Rh4AgCu (Amm2)

This crystal was derived from Co4AgCu (Amm2; itself made from Co by substitution) by replacing Co by Rh.

Method
Structure relaxed by r2SCAN in a DFT program. Relaxed separately: the hybrid HSE06, PBEsol and the machine-learned potential PET-OMat-S.

Computing times, on virtual CPUs of a shared AMD EPYC server
Method | k-points | One run
r2SCAN | 9×10×10 | 2.9 min on 1 CPU
PBEsol | 9×10×10 | 1.7 min on 1 CPU
r2SCAN+rVV10 | 9×10×10 | 1.9 min on 2 CPUs
HSE06 | 7×8×8 | 2 min on 8 CPUs
HISS | 7×8×8 | 1.7 min on 8 CPUs
PET-OMat-S | n/a | under 1 s on 1 CPU
PBEsol+DMFT (w2dynamics) | 10×10×10 | not given
One run is the wall time to compute the 6-atom cell from scratch, at fixed geometry with those k-points, plus any analysis of its bands, orbitals and charges, which differs between methods. DMFT's k-points and times are for primitive cells, which can have fewer atoms, and one run covers its bands and all the iterations of its loop.

HSE06 tends to make a metal's bands too wide and its moments too large, so a GGA is often nearer to measurement. The density of states is a broadened average over interpolated bands, and can be 20% or more from the value at the Fermi level itself.

Structure
{"space_group": "Amm2 (No. 38)", "abc_angstrom": [4.43, 8.017, 4.736], "angles": [90, 90, 90], "sites": [["Rh", "4d", 0, 0.3268, 0.009], ["Rh", "4e", 0.5, 0.3368, 0.3309], ["Cu", "2a", 0, 0, 0.9974], ["Ag", "2b", 0.5, 0, 0.323]]}

Properties
Property | r2SCAN | HSE06 | PBEsol | PET-OMat-S
Formation energy (eV/atom) | 0.224 | 0.245 | 0.232 | 0.205
Volume per atom (Å³) | 14.02 | 13.94 | 13.75 | 14.36
Bulk modulus (GPa) | 214 | n/a | 229 | 188
Density of states at E_F (states/eV per atom) | 1.59 | 0.86 | 1.70 | n/a
Shear modulus (GPa) | 65 | n/a | 71 | 71
Debye temperature from elasticity (K) | 330 | n/a | 344 | 346
Highest phonon at Γ (cm⁻¹) | n/a | n/a | 237 | 227

It has no band gap in r2SCAN, and the states at the Fermi level are mainly Rh d. It has none in HSE06 or HISS either. Dynamical mean-field theory (PBEsol+DMFT in w2dynamics; U = 4.5 eV and J = 0.67 eV on Rh d) describes the paramagnet at 600 K. Such results depend on U and J. The paramagnet is a Fermi liquid. It has a mass enhancement of 1.3 and no large unscreened d moment.

Stability
At 0 K, PBEsol finds no imaginary vibration at the zone centre. In r2SCAN it is unstable against its elements.